Relaxed structures: NbB2

Films of NbB2 with (10-11) faces were cut to different thicknesses. Each has the bulk's composition, and bare surfaces. The in-plane lattice was held at the bulk's, and all atoms relaxed.

The (10-11) surface of NbB2 (P6/mmm), 4.2 Å film, relaxed in r2SCAN:
6
Lattice="3.1013 0 0 -1.5506 4.2744 0 0 0 15.771" pbc="T T F"
B 0 3.461 6.556
B 1.551 4.098 6.814
Nb 1.551 1.674 6.889
Nb 0 3.435 8.882
B 0 1.011 8.957
B 1.551 1.648 9.215

The (10-11) surface of NbB2 (P6/mmm), 4.2 Å film, relaxed in PBEsol:
6
Lattice="3.0946 0 0 -1.5473 4.2445 0 0 0 15.771" pbc="T T F"
B 0 3.458 6.57
Nb 1.547 1.68 6.902
B 1.547 4.097 6.93
B 0 0.976 8.841
Nb 0 3.393 8.869
B 1.547 1.615 9.201

The (10-11) surface of NbB2 (P6/mmm), 8.3 Å film, relaxed in r2SCAN:
12
Lattice="3.1013 0 0 -1.5506 4.2744 0 0 0 19.9275" pbc="T T F"
B 0 3.495 6.548
Nb 1.551 1.668 6.931
B 1.551 4.108 6.909
B 0 0.954 8.569
Nb 0 3.388 8.932
B 1.551 1.542 9.256
B 1.551 2.699 10.672
Nb 0 0.852 10.995
B 0 3.286 11.358
B 1.551 0.132 13.018
Nb 1.551 2.573 12.996
B 0 0.745 13.38

The (10-11) surface of NbB2 (P6/mmm), 8.3 Å film, relaxed in PBEsol:
12
Lattice="3.0946 0 0 -1.5473 4.2445 0 0 0 19.9275" pbc="T T F"
B 0 3.461 6.567
Nb 1.547 1.653 6.947
B 1.547 4.077 6.949
B 0 0.941 8.571
Nb 0 3.361 8.938
B 1.547 1.528 9.259
B 1.547 2.682 10.668
Nb 0 0.85 10.989
B 0 3.27 11.356
B 1.547 0.134 12.979
Nb 1.547 2.557 12.98
B 0 0.749 13.36

The (10-11) surface of NbB2 (P6/mmm), 12.5 Å film, relaxed in r2SCAN:
18
Lattice="3.1013 0 0 -1.5506 4.2744 0 0 0 24.084" pbc="T T F"
B 0 3.5 6.524
Nb 1.551 1.673 6.922
B 1.551 4.11 6.87
B 0 0.952 8.554
Nb 0 3.386 8.924
B 1.551 1.539 9.245
B 1.551 2.69 10.638
Nb 0 0.837 11.008
B 0 3.255 11.342
B 1.551 0.117 12.742
Nb 1.551 2.535 13.076
B 0 0.682 13.446
B 0 1.833 14.839
Nb 0 4.26 15.16
B 1.551 2.419 15.53
Nb 0 1.699 17.162
B 1.551 3.536 17.214
B 0 4.146 17.56

The (10-11) surface of NbB2 (P6/mmm), 12.5 Å film, relaxed in PBEsol:
18
Lattice="3.0946 0 0 -1.5473 4.2445 0 0 0 24.084" pbc="T T F"
B 0 3.455 6.556
B 1.547 4.066 6.929
Nb 1.547 1.647 6.951
B 0 0.926 8.566
Nb 0 3.346 8.942
B 1.547 1.511 9.259
B 1.547 2.66 10.646
Nb 0 0.823 11.013
B 0 3.227 11.346
B 1.547 0.121 12.738
Nb 1.547 2.525 13.071
B 0 0.688 13.438
B 0 1.837 14.825
Nb 1.547 0.002 15.142
B 1.547 2.422 15.518
Nb 0 1.701 17.133
B 1.547 3.526 17.155
B 0 4.138 17.528

The (10-11) surface of NbB2 (P6/mmm), 16.6 Å film, relaxed in r2SCAN:
24
Lattice="3.1013 0 0 -1.5506 4.2744 0 0 0 28.2405" pbc="T T F"
B 0 3.504 6.52
Nb 1.551 1.673 6.913
B 1.551 4.116 6.857
B 0 0.962 8.55
Nb 0 3.401 8.919
B 1.551 1.553 9.224
B 1.551 2.694 10.632
Nb 0 0.848 10.997
B 0 3.266 11.322
B 1.551 0.121 12.722
Nb 1.551 2.545 13.068
B 0 0.682 13.433
B 0 1.821 14.807
Nb 0 4.233 15.172
B 1.551 2.382 15.519
B 1.551 3.511 16.918
Nb 0 1.655 17.243
B 0 4.083 17.609
B 1.551 0.95 19.016
Nb 1.551 3.377 19.321
B 0 1.541 19.69
Nb 1.551 0.83 21.328
B 0 2.662 21.383
B 1.551 3.273 21.721

The (10-11) surface of NbB2 (P6/mmm), 16.6 Å film, relaxed in PBEsol:
24
Lattice="3.0946 0 0 -1.5473 4.2445 0 0 0 28.2405" pbc="T T F"
B 0 3.441 6.562
B 1.547 4.056 6.928
Nb 1.547 1.631 6.952
B 0 0.918 8.573
Nb 0 3.342 8.948
B 1.547 1.509 9.251
B 1.547 2.648 10.65
Nb 0 0.817 11.014
B 0 3.221 11.338
B 1.547 0.108 12.73
Nb 1.547 2.518 13.076
B 0 0.672 13.436
B 0 1.813 14.805
Nb 0 4.213 15.165
B 1.547 2.377 15.511
B 1.547 3.509 16.903
Nb 0 1.669 17.226
B 0 4.082 17.59
B 1.547 0.977 18.99
Nb 1.547 3.388 19.292
B 0 1.568 19.668
Nb 1.547 0.855 21.289
B 0 2.674 21.313
B 1.547 3.289 21.678
